Relaxed structures: ReSTe

In ReSTe, a fraction x of the Te atoms was replaced by Se. Every composition used one cell of 12 atoms with 4 of these sites, and the atoms and the lattice relaxed.

ReSTe (F-43m), relaxed in WC (Quantum ESPRESSO):
{"group": "F-43m", "cell": {"a": 10.06}, "sites": [["Re", "16e", 0.0975, 0.0975, 0.0975], ["S", "16e", 0.13, 0.13, 0.87], ["Te", "16e", 0.1264, 0.1264, 0.3736]]}

ReSTe (F-43m), relaxed in vdW-DF3-opt1 (Quantum ESPRESSO):
{"group": "F-43m", "cell": {"a": 10.08}, "sites": [["Re", "16e", 0.0975, 0.0975, 0.0975], ["S", "16e", 0.1301, 0.1301, 0.8699], ["Te", "16e", 0.1263, 0.1263, 0.3737]]}

ReSTe (F-43m), relaxed in LAK (VASP):
{"group": "F-43m", "cell": {"a": 10.281}, "sites": [["Re", "16e", 0.1534, 0.1534, 0.3466], ["S", "16e", 0.123, 0.123, 0.123], ["Te", "16e", 0.1214, 0.1214, 0.6214]]}

ReSTe (F-43m), relaxed in HISS (our DFT code):
{"group": "F-43m", "cell": {"a": 10.035}, "sites": [["Re", "16e", 0.0971, 0.0971, 0.0971], ["S", "16e", 0.1284, 0.1284, 0.8716], ["Te", "16e", 0.128, 0.372, 0.128]]}

ReSTe (F-43m), relaxed in rev-vdW-DF2 (CP2K):
{"group": "F-43m", "cell": {"a": 10.158}, "sites": [["Re", "16e", 0.0973, 0.0973, 0.0973], ["S", "16e", 0.1296, 0.1296, 0.8704], ["Te", "16e", 0.126, 0.126, 0.374]]}

Re4S4Te3Se (R3m), relaxed in PBEsol (our DFT code):
{"group": "R3m", "cell": {"a": 6.966, "c": 17.452}, "sites": [["Re", "3a", 0, 0, 0.0977], ["Re", "9b", 0.0672, 0.5336, 0.6354], ["S", "3a", 0, 0, 0.873], ["S", "9b", 0.0198, 0.5099, 0.3779], ["Se", "3a", 0, 0, 0.3654], ["Te", "9b", 0.0011, 0.5006, 0.8746]]}

Re4S4Te3Se (R3m), relaxed in vdW-DF3-opt1 (Quantum ESPRESSO):
{"group": "R3m", "cell": {"a": 7.002, "c": 17.533}, "sites": [["Re", "3a", 0, 0, 0.0975], ["Re", "9b", 0.0675, 0.5338, 0.6355], ["S", "3a", 0, 0, 0.873], ["S", "9b", 0.02, 0.51, 0.378], ["Se", "3a", 0, 0, 0.3659], ["Te", "9b", 0.1669, 0.3339, 0.2077]]}

Re4S4Te3Se (R3m), relaxed in HSE06 (our DFT code):
{"group": "R3m", "cell": {"a": 7.001, "c": 17.52}, "sites": [["Re", "3a", 0, 0, 0.0973], ["Re", "9b", 0.0684, 0.5342, 0.6355], ["S", "3a", 0, 0, 0.8743], ["S", "9b", 0.0156, 0.5078, 0.3774], ["Se", "3a", 0, 0, 0.3649], ["Te", "9b", 0.004, 0.502, 0.875]]}

Re4S4Te3Se (R3m), relaxed in HISS (our DFT code):
{"group": "R3m", "cell": {"a": 6.975, "c": 17.442}, "sites": [["Re", "3a", 0, 0, 0.0972], ["Re", "9b", 0.0689, 0.5344, 0.6355], ["S", "3a", 0, 0, 0.8744], ["S", "9b", 0.0151, 0.5075, 0.3773], ["Se", "3a", 0, 0, 0.365], ["Te", "9b", 0.0042, 0.5021, 0.875]]}

Re2S2TeSe (Imm2), relaxed in WC (Quantum ESPRESSO):
{"group": "Imm2", "cell": {"a": 6.878, "b": 7.112, "c": 9.75}, "sites": [["Re", "4c", 0.2038, 0, 0.902], ["Re", "4d", 0, 0.1949, 0.1025], ["S", "4c", 0.232, 0.5, 0.6384], ["S", "4d", 0, 0.2577, 0.8694], ["Se", "4d", 0, 0.2681, 0.3687], ["Te", "4c", 0.2473, 0, 0.619]]}

Re2S2TeSe (Imm2), relaxed in vdW-DF3-opt1 (Quantum ESPRESSO):
{"group": "Imm2", "cell": {"a": 6.898, "b": 7.119, "c": 9.772}, "sites": [["Re", "4c", 0.2037, 0, 0.902], ["Re", "4d", 0, 0.1949, 0.1024], ["S", "4c", 0.232, 0.5, 0.6384], ["S", "4d", 0, 0.258, 0.8693], ["Se", "4d", 0, 0.2673, 0.3689], ["Te", "4c", 0.2473, 0, 0.619]]}

Re2S2TeSe (Imm2), relaxed in LAK (VASP):
{"group": "Imm2", "cell": {"a": 7.023, "b": 7.248, "c": 9.986}, "sites": [["Re", "4c", 0.2016, 0, 0.9028], ["Re", "4d", 0, 0.1934, 0.1011], ["S", "4c", 0.2377, 0.5, 0.6344], ["S", "4d", 0, 0.2523, 0.8726], ["Se", "4d", 0, 0.2694, 0.3669], ["Te", "4c", 0.2484, 0.5, 0.1222]]}

Re2S2TeSe (Imm2), relaxed in HSE06 (our DFT code):
{"group": "Imm2", "cell": {"a": 6.897, "b": 7.107, "c": 9.791}, "sites": [["Re", "4c", 0.2027, 0, 0.9022], ["Re", "4d", 0, 0.1947, 0.1017], ["S", "4c", 0.2351, 0.5, 0.636], ["S", "4d", 0, 0.2553, 0.871], ["Se", "4d", 0, 0.2689, 0.3675], ["Te", "4c", 0.2493, 0.5, 0.1215]]}

Re2S2TeSe (Imm2), relaxed in HISS (our DFT code):
{"group": "Imm2", "cell": {"a": 6.871, "b": 7.076, "c": 9.751}, "sites": [["Re", "4c", 0.2024, 0, 0.9023], ["Re", "4d", 0, 0.1944, 0.1016], ["S", "4c", 0.2355, 0.5, 0.6358], ["S", "4d", 0, 0.2551, 0.8712], ["Se", "4d", 0, 0.2687, 0.3676], ["Te", "4c", 0.2491, 0.5, 0.1215]]}

Re2S2TeSe (Imm2), relaxed in rev-vdW-DF2 (CP2K):
{"group": "Imm2", "cell": {"a": 6.956, "b": 7.162, "c": 9.842}, "sites": [["Re", "4c", 0.2029, 0, 0.9022], ["Re", "4d", 0, 0.1946, 0.102], ["S", "4c", 0.2332, 0.5, 0.6378], ["S", "4d", 0, 0.2574, 0.8697], ["Se", "4d", 0, 0.2667, 0.3693], ["Te", "4c", 0.2469, 0, 0.6189]]}

Re4S4TeSe3 (R3m), relaxed in PBEsol (our DFT code):
{"group": "R3m", "cell": {"a": 6.921, "c": 16.556}, "sites": [["Re", "3a", 0, 0, 0.898], ["Re", "9b", 0.2, 0.3999, 0.7021], ["S", "3a", 0, 0, 0.1379], ["S", "9b", 0.1767, 0.3534, 0.9566], ["Se", "9b", 0.1749, 0.3499, 0.4561], ["Te", "3a", 0, 0, 0.6197]]}

Re4S4TeSe3 (R3m), relaxed in vdW-DF3-opt1 (Quantum ESPRESSO):
{"group": "R3m", "cell": {"a": 6.949, "c": 16.632}, "sites": [["Re", "3a", 0, 0, 0.102], ["Re", "9b", 0.0667, 0.5334, 0.6312], ["S", "3a", 0, 0, 0.8619], ["S", "9b", 0.0203, 0.5102, 0.3766], ["Se", "9b", 0.0155, 0.5077, 0.8771], ["Te", "3a", 0, 0, 0.3811]]}

Re4S4TeSe3 (R3m), relaxed in HSE06 (our DFT code):
{"group": "R3m", "cell": {"a": 6.95, "c": 16.645}, "sites": [["Re", "3a", 0, 0, 0.1016], ["Re", "9b", 0.0676, 0.5338, 0.6315], ["S", "3a", 0, 0, 0.8638], ["S", "9b", 0.0159, 0.508, 0.3763], ["Se", "9b", 0.0186, 0.5093, 0.8775], ["Te", "3a", 0, 0, 0.3788]]}

Re4S4TeSe3 (R3m), relaxed in HISS (our DFT code):
{"group": "R3m", "cell": {"a": 6.92, "c": 16.584}, "sites": [["Re", "3a", 0, 0, 0.1015], ["Re", "9b", 0.068, 0.534, 0.6316], ["S", "3a", 0, 0, 0.864], ["S", "9b", 0.0155, 0.5078, 0.3762], ["Se", "9b", 0.0182, 0.5091, 0.8775], ["Te", "3a", 0, 0, 0.3787]]}

ReSSe (F-43m), relaxed in WC (Quantum ESPRESSO):
{"group": "F-43m", "cell": {"a": 9.618}, "sites": [["Re", "16e", 0.1023, 0.1023, 0.1023], ["S", "16e", 0.1351, 0.1351, 0.8649], ["Se", "16e", 0.1285, 0.1285, 0.3715]]}

ReSSe (F-43m), relaxed in vdW-DF3-opt1 (Quantum ESPRESSO):
{"group": "F-43m", "cell": {"a": 9.639}, "sites": [["Re", "16e", 0.1478, 0.1478, 0.3522], ["S", "16e", 0.115, 0.115, 0.115], ["Se", "16e", 0.1218, 0.1218, 0.6218]]}

ReSSe (F-43m), relaxed in LAK (VASP):
{"group": "F-43m", "cell": {"a": 9.822}, "sites": [["Re", "16e", 0.1013, 0.1013, 0.1013], ["S", "16e", 0.1319, 0.1319, 0.8681], ["Se", "16e", 0.13, 0.13, 0.37]]}

ReSSe (F-43m), relaxed in HSE06 (our DFT code):
{"group": "F-43m", "cell": {"a": 9.646}, "sites": [["Re", "16e", 0.1018, 0.1018, 0.1018], ["S", "16e", 0.1334, 0.1334, 0.8666], ["Se", "16e", 0.1296, 0.1296, 0.3704]]}

ReSSe (F-43m), relaxed in HISS (our DFT code):
{"group": "F-43m", "cell": {"a": 9.604}, "sites": [["Re", "16e", 0.1484, 0.1484, 0.3516], ["S", "16e", 0.1168, 0.1168, 0.1168], ["Se", "16e", 0.1205, 0.1205, 0.6205]]}

ReSSe (F-43m), relaxed in rev-vdW-DF2 (CP2K):
{"group": "F-43m", "cell": {"a": 9.702}, "sites": [["Re", "16e", 0.102, 0.102, 0.102], ["S", "16e", 0.1346, 0.1346, 0.8654], ["Se", "16e", 0.1279, 0.1279, 0.3721]]}
